Relaxed structures: MoVS4

One point defect at a time was put into MoVS4: S vacancy (next to 3 Mo); S vacancy (next to 3 V); V vacancy. The perfect cell has 24 atoms. Its lattice was held, and the atoms relaxed.

A neutral S vacancy (next to 3 Mo) in MoVS4 (P-6m2), 24-atom cell, spin-polarized, relaxed in PBE+D3(BJ) (VASP):
{"group": "P3m1", "cell": {"a": 6.287, "c": 11.817}, "sites": [["Mo", "1b", "1/3", "2/3", 0.5005], ["Mo", "3d", 0.3288, 0.1644, 0.4997], ["S", "1a", 0, 0, 0.6306], ["S", "1b", "1/3", "2/3", 0.1259], ["S", "1b", "1/3", "2/3", 0.875], ["S", "3d", 0.0022, 0.5011, 0.368], ["S", "3d", 0.3332, 0.1666, 0.875], ["S", "3d", 0.3333, 0.1667, 0.1257], ["S", "3d", 0.5034, 0.0068, 0.6317], ["V", "1a", 0, 0, 0.0002], ["V", "3d", 0.5, 0.0001, 0]]}

A neutral S vacancy (next to 3 V) in MoVS4 (P-6m2), 24-atom cell, relaxed in PBE+D3(BJ) (VASP):
{"group": "P3m1", "cell": {"a": 6.287, "c": 11.817}, "sites": [["Mo", "1a", 0, 0, 0.4987], ["Mo", "3d", 0, 0.5, 0.4991], ["S", "1a", 0, 0, 0.9184], ["S", "1c", "2/3", "1/3", 0.3668], ["S", "1c", "2/3", "1/3", 0.6314], ["S", "3d", 0.0003, 0.5001, 0.8675], ["S", "3d", 0.1662, 0.3325, 0.6316], ["S", "3d", 0.1667, 0.3334, 0.3664], ["S", "3d", 0.5019, 0.0037, 0.1259], ["V", "1c", "2/3", "1/3", 0.9966], ["V", "3d", 0.1863, 0.3726, 0.9971]]}
